Relaxed structures: HfWO4

In HfWO4, one W atom in 4 was replaced by Si or V. All runs used one cell of 24 atoms, in which the atoms and the lattice relaxed.

Si substituting for W in HfWO4 (Cmmm), 1 in 4, relaxed in PBEsol (VASP):
{"group": "Immm", "cell": {"a": 6.475, "b": 6.565, "c": 12.741}, "sites": [["Hf", "4i", 0, 0, 0.1199], ["Hf", "4i", 0, 0, 0.3734], ["O", "4g", 0, 0.2113, 0], ["O", "4h", 0, 0.2028, 0.5], ["O", "8l", 0, 0.2049, 0.2482], ["O", "8m", 0.1814, 0.5, 0.1055], ["O", "8m", 0.1835, 0.5, 0.3713], ["Si", "2d", 0, 0.5, 0], ["W", "2b", 0, 0.5, 0.5], ["W", "4j", 0, 0.5, 0.2385]]}

V substituting for W in HfWO4 (Cmmm), 1 in 4, relaxed in PBEsol (VASP):
{"group": "Immm", "cell": {"a": 6.707, "b": 6.829, "c": 12.23}, "sites": [["Hf", "4i", 0, 0, 0.1253], ["Hf", "4i", 0, 0, 0.3778], ["O", "4e", 0.2045, 0, 0], ["O", "4f", 0.204, 0, 0.5], ["O", "8l", 0, 0.3048, 0.1247], ["O", "8l", 0, 0.3057, 0.3718], ["O", "8m", 0.2042, 0, 0.25], ["V", "2d", 0, 0.5, 0], ["W", "2b", 0, 0.5, 0.5], ["W", "4j", 0, 0.5, 0.2448]]}
